Relaxed structures: RbLiCrO4

In RbLiCrO4, one O atom in 24 (5-fold site) was replaced by N, F or S. All runs used one cell of 42 atoms, in which the atoms and the lattice relaxed.

RbLiCrO4 (P63), relaxed in r2SCAN:
{"group": "P6_3", "cell": {"a": 5.363, "c": 9.196}, "sites": [["Cr", "2b", "1/3", "2/3", 0.2962], ["Li", "2b", "1/3", "2/3", 0.6842], ["O", "2b", "1/3", "2/3", 0.4748], ["O", "6c", 0.0371, 0.384, 0.2393], ["Rb", "2a", 0, 0, 0.4998]]}

RbLiCrO4 (P63), relaxed in r2SCAN+rVV10:
{"group": "P6_3", "cell": {"a": 5.31, "c": 9.152}, "sites": [["Cr", "2b", "1/3", "2/3", 0.2962], ["Li", "2b", "1/3", "2/3", 0.6846], ["O", "2b", "1/3", "2/3", 0.4756], ["O", "6c", 0.0364, 0.3787, 0.2393], ["Rb", "2a", 0, 0, 0.4986]]}

N substituting for O (5-fold site) in RbLiCrO4 (P63), 1 in 24, spin-polarized, relaxed in r2SCAN:
{"group": "P3", "cell": {"a": 9.313, "c": 9.201}, "sites": [["Cr", "1a", 0, 0, 0.7895], ["Cr", "1b", "1/3", "2/3", 0.7964], ["Cr", "1c", "2/3", "1/3", 0.7958], ["Cr", "3d", 0.3338, 0.3336, 0.2965], ["Li", "1a", 0, 0, 0.1925], ["Li", "1b", "1/3", "2/3", 0.1843], ["Li", "1c", "2/3", "1/3", 0.184], ["Li", "3d", 0.0008, 0.6662, 0.6844], ["N", "1a", 0, 0, 0.9714], ["O", "1b", "1/3", "2/3", 0.975], ["O", "1c", "2/3", "1/3", 0.9744], ["O", "3d", 0.0012, 0.6658, 0.4749], ["O", "3d", 0.092, 0.8953, 0.7379], ["O", "3d", 0.1408, 0.5766, 0.7396], ["O", "3d", 0.1919, 0.7555, 0.2385], ["O", "3d", 0.2305, 0.1404, 0.2412], ["O", "3d", 0.4743, 0.2451, 0.7389], ["O", "3d", 0.5261, 0.4222, 0.2394], ["Rb", "3d", 0.3347, 0.0004, 0.5001], ["Rb", "3d", 0.3367, 0.0002, 0.9997]]}

N substituting for O (5-fold site) in RbLiCrO4 (P63), 1 in 24, spin-polarized, relaxed in PBEsol:
{"group": "P3", "cell": {"a": 9.306, "c": 9.165}, "sites": [["Cr", "1a", 0, 0, 0.7956], ["Cr", "1b", "1/3", "2/3", 0.79], ["Cr", "1c", "2/3", "1/3", 0.7963], ["Cr", "3d", 0.3332, 0.333, 0.2963], ["Li", "1a", 0, 0, 0.185], ["Li", "1b", "1/3", "2/3", 0.1921], ["Li", "1c", "2/3", "1/3", 0.1853], ["Li", "3d", 0.3339, 0.3327, 0.6855], ["N", "1b", "1/3", "2/3", 0.9717], ["O", "1a", 0, 0, 0.9752], ["O", "1c", "2/3", "1/3", 0.9758], ["O", "3d", 0.0901, 0.8972, 0.7383], ["O", "3d", 0.136, 0.5732, 0.7379], ["O", "3d", 0.1933, 0.758, 0.2401], ["O", "3d", 0.2306, 0.14, 0.2389], ["O", "3d", 0.3341, 0.3327, 0.4757], ["O", "3d", 0.4736, 0.2418, 0.7391], ["O", "3d", 0.526, 0.4238, 0.2384], ["Rb", "3d", 0.333, 0.0009, 0.5002], ["Rb", "3d", 0.3332, 0.0024, 0.9996]]}

N substituting for O (5-fold site) in RbLiCrO4 (P63), 1 in 24, spin-polarized, relaxed in r2SCAN+rVV10:
{"group": "P3", "cell": {"a": 9.222, "c": 9.157}, "sites": [["Cr", "1a", 0, 0, 0.7959], ["Cr", "1b", "1/3", "2/3", 0.7897], ["Cr", "1c", "2/3", "1/3", 0.7963], ["Cr", "3d", 0.3331, 0.3329, 0.2965], ["Li", "1a", 0, 0, 0.1845], ["Li", "1b", "1/3", "2/3", 0.1928], ["Li", "1c", "2/3", "1/3", 0.1847], ["Li", "3d", 0.334, 0.333, 0.6849], ["N", "1b", "1/3", "2/3", 0.9724], ["O", "1a", 0, 0, 0.9753], ["O", "1c", "2/3", "1/3", 0.9757], ["O", "3d", 0.0916, 0.8973, 0.7389], ["O", "3d", 0.1346, 0.5712, 0.7381], ["O", "3d", 0.1949, 0.7602, 0.2408], ["O", "3d", 0.2307, 0.1385, 0.2397], ["O", "3d", 0.3344, 0.333, 0.4757], ["O", "3d", 0.4722, 0.2403, 0.7394], ["O", "3d", 0.5272, 0.4254, 0.2385], ["Rb", "3d", 0.333, 0.001, 0.4988], ["Rb", "3d", 0.3331, 0.0032, 0.9985]]}

F substituting for O (5-fold site) in RbLiCrO4 (P63), 1 in 24, spin-polarized, relaxed in r2SCAN:
{"group": "P3", "cell": {"a": 9.321, "c": 9.17}, "sites": [["Cr", "1a", 0, 0, 0.7956], ["Cr", "1b", "1/3", "2/3", 0.7886], ["Cr", "1c", "2/3", "1/3", 0.7953], ["Cr", "3d", 0.0003, 0.6669, 0.2953], ["F", "1b", "1/3", "2/3", 0.9873], ["Li", "1a", 0, 0, 0.1846], ["Li", "1b", "1/3", "2/3", 0.1931], ["Li", "1c", "2/3", "1/3", 0.1841], ["Li", "3d", 0.0005, 0.6656, 0.6848], ["O", "1a", 0, 0, 0.9748], ["O", "1c", "2/3", "1/3", 0.9745], ["O", "3d", 0.0009, 0.6667, 0.4741], ["O", "3d", 0.0879, 0.8957, 0.7386], ["O", "3d", 0.1356, 0.5741, 0.7412], ["O", "3d", 0.1927, 0.7562, 0.2375], ["O", "3d", 0.2297, 0.1408, 0.239], ["O", "3d", 0.4743, 0.2443, 0.7383], ["O", "3d", 0.5254, 0.4221, 0.2381], ["Rb", "3d", 0.3332, 0.0039, 0.9987], ["Rb", "3d", 0.3335, 0.0012, 0.5009]]}

F substituting for O (5-fold site) in RbLiCrO4 (P63), 1 in 24, spin-polarized, relaxed in PBEsol:
{"group": "P3", "cell": {"a": 9.315, "c": 9.141}, "sites": [["Cr", "1a", 0, 0, 0.7956], ["Cr", "1b", "1/3", "2/3", 0.7886], ["Cr", "1c", "2/3", "1/3", 0.7952], ["Cr", "3d", 0.0005, 0.6669, 0.2951], ["F", "1b", "1/3", "2/3", 0.987], ["Li", "1a", 0, 0, 0.1859], ["Li", "1b", "1/3", "2/3", 0.1944], ["Li", "1c", "2/3", "1/3", 0.1853], ["Li", "3d", 0.0009, 0.6659, 0.6853], ["O", "1a", 0, 0, 0.9757], ["O", "1c", "2/3", "1/3", 0.9752], ["O", "3d", 0.0015, 0.6665, 0.4748], ["O", "3d", 0.0896, 0.8968, 0.7384], ["O", "3d", 0.1359, 0.5726, 0.7401], ["O", "3d", 0.1934, 0.7579, 0.2367], ["O", "3d", 0.2306, 0.1403, 0.2388], ["O", "3d", 0.4738, 0.2432, 0.7379], ["O", "3d", 0.5259, 0.4237, 0.2374], ["Rb", "3d", 0.3333, 0.0059, 0.9991], ["Rb", "3d", 0.3336, 0.0012, 0.5009]]}

F substituting for O (5-fold site) in RbLiCrO4 (P63), 1 in 24, spin-polarized, relaxed in r2SCAN+rVV10:
{"group": "P3", "cell": {"a": 9.231, "c": 9.126}, "sites": [["Cr", "1a", 0, 0, 0.7956], ["Cr", "1b", "1/3", "2/3", 0.7887], ["Cr", "1c", "2/3", "1/3", 0.7952], ["Cr", "3d", 0.0002, 0.6669, 0.2953], ["F", "1b", "1/3", "2/3", 0.9881], ["Li", "1a", 0, 0, 0.185], ["Li", "1b", "1/3", "2/3", 0.1935], ["Li", "1c", "2/3", "1/3", 0.1845], ["Li", "3d", 0.0003, 0.6659, 0.6852], ["O", "1a", 0, 0, 0.9756], ["O", "1c", "2/3", "1/3", 0.9752], ["O", "3d", 0.0011, 0.6668, 0.4749], ["O", "3d", 0.0914, 0.8973, 0.7385], ["O", "3d", 0.1337, 0.5714, 0.7415], ["O", "3d", 0.1945, 0.7595, 0.2373], ["O", "3d", 0.231, 0.1387, 0.239], ["O", "3d", 0.4724, 0.241, 0.7381], ["O", "3d", 0.5273, 0.4253, 0.2381], ["Rb", "3d", 0.3331, 0.0034, 0.9976], ["Rb", "3d", 0.3337, 0.0009, 0.4997]]}

S substituting for O (5-fold site) in RbLiCrO4 (P63), 1 in 24, relaxed in r2SCAN:
{"group": "P3", "cell": {"a": 9.362, "c": 9.423}, "sites": [["Cr", "1a", 0, 0, 0.7578], ["Cr", "1b", "1/3", "2/3", 0.8018], ["Cr", "1c", "2/3", "1/3", 0.7948], ["Cr", "3d", 0.0012, 0.6619, 0.3012], ["Li", "1a", 0, 0, 0.2368], ["Li", "1b", "1/3", "2/3", 0.1839], ["Li", "1c", "2/3", "1/3", 0.1786], ["Li", "3d", 0.0006, 0.6576, 0.6786], ["O", "1b", "1/3", "2/3", 0.9765], ["O", "1c", "2/3", "1/3", 0.9699], ["O", "3d", 0.01, 0.6473, 0.4742], ["O", "3d", 0.0793, 0.8894, 0.7033], ["O", "3d", 0.1416, 0.575, 0.7464], ["O", "3d", 0.1892, 0.7531, 0.237], ["O", "3d", 0.2302, 0.1413, 0.2664], ["O", "3d", 0.4757, 0.248, 0.7385], ["O", "3d", 0.5247, 0.4174, 0.2356], ["Rb", "3d", 0.3358, 0.0042, 0.5], ["Rb", "3d", 0.3501, 0.0013, 0.0048], ["S", "1a", 0, 0, 0.9788]]}

S substituting for O (5-fold site) in RbLiCrO4 (P63), 1 in 24, relaxed in PBEsol:
{"group": "P3", "cell": {"a": 9.356, "c": 9.387}, "sites": [["Cr", "1a", 0, 0, 0.7939], ["Cr", "1b", "1/3", "2/3", 0.7574], ["Cr", "1c", "2/3", "1/3", 0.803], ["Cr", "3d", 0.3347, 0.3281, 0.301], ["Li", "1a", 0, 0, 0.178], ["Li", "1b", "1/3", "2/3", 0.2381], ["Li", "1c", "2/3", "1/3", 0.1857], ["Li", "3d", 0.3338, 0.3232, 0.6793], ["O", "1a", 0, 0, 0.9698], ["O", "1c", "2/3", "1/3", 0.9786], ["O", "3d", 0.0872, 0.8957, 0.7373], ["O", "3d", 0.143, 0.5872, 0.7024], ["O", "3d", 0.1923, 0.7562, 0.2671], ["O", "3d", 0.2273, 0.1421, 0.2327], ["O", "3d", 0.3423, 0.3108, 0.4747], ["O", "3d", 0.4744, 0.2398, 0.7474], ["O", "3d", 0.5237, 0.4216, 0.2375], ["Rb", "3d", 0.0023, 0.3311, 0.5003], ["Rb", "3d", 0.3322, 0.014, 0.0048], ["S", "1b", "1/3", "2/3", 0.9792]]}

S substituting for O (5-fold site) in RbLiCrO4 (P63), 1 in 24, relaxed in r2SCAN+rVV10:
{"group": "P3", "cell": {"a": 9.264, "c": 9.37}, "sites": [["Cr", "1a", 0, 0, 0.795], ["Cr", "1b", "1/3", "2/3", 0.7602], ["Cr", "1c", "2/3", "1/3", 0.8006], ["Cr", "3d", 0.3343, 0.329, 0.3009], ["Li", "1a", 0, 0, 0.1796], ["Li", "1b", "1/3", "2/3", 0.2378], ["Li", "1c", "2/3", "1/3", 0.1835], ["Li", "3d", 0.3342, 0.3261, 0.6794], ["O", "1a", 0, 0, 0.971], ["O", "1c", "2/3", "1/3", 0.9763], ["O", "3d", 0.0889, 0.8957, 0.7386], ["O", "3d", 0.1407, 0.5807, 0.706], ["O", "3d", 0.1944, 0.7603, 0.2638], ["O", "3d", 0.2275, 0.1391, 0.2374], ["O", "3d", 0.3439, 0.3177, 0.475], ["O", "3d", 0.4729, 0.2388, 0.7452], ["O", "3d", 0.5243, 0.4232, 0.2362], ["Rb", "3d", 0, 0.3294, 0.4984], ["Rb", "3d", 0.3321, 0.0154, 0.0027], ["S", "1b", "1/3", "2/3", 0.9819]]}
